Crystal record: Pt4HfSi3 (Pm)

Pt4HfSi3 was built from Pt4GeSi3 (Pm; itself made from PtSi by substitution) by replacing Ge by Hf.

The geometry is from PBEsol (VASP, 500 eV cutoff) under symmetry constraints.

Computing times, on virtual CPUs of a shared server
Method | k-points | One run
PBEsol (VASP) | 7×11×7 | 3.4 min on 2 CPUs
revTPSS (VASP) | 7×11×7 | 2.3 min on 8 CPUs
One run is the wall time to compute the 8-atom cell from scratch, at fixed geometry with those k-points, plus any analysis of its bands, orbitals and charges, which differs between methods.

The density of states is a broadened average over interpolated bands, and can be 20% or more from the value at the Fermi level itself.

The crystal is monoclinic (Pm). Its primitive cell in JSON:
{"lattice_angstrom": [[6.015, 0.0, -0.2512], [0.0, 3.8513, 0.0], [-0.2845, 0.0, 5.5477]], "species": ["Si", "Si", "Si", "Hf", "Pt", "Pt", "Pt", "Pt"], "fractional": [[0.358, 0.5, 0.9252], [0.1741, 0.0, 0.3855], [0.8373, 0.5, 0.5422], [0.6992, 0.0, 0.1666], [0.4769, 0.0, 0.7284], [0.46, 0.5, 0.3647], [0.969, 0.0, 0.7535], [0.0255, 0.5, 0.134]]}

Formation energy (eV/atom): PBEsol gives −0.764
Volume per atom (Å³): PBEsol gives 16.03
Density of states at E_F (states/eV per atom): PBEsol gives 0.36

It has no band gap in PBEsol. The machine-learned potential MACE-MPA-0 has no result, as it relaxes the crystal to another structure.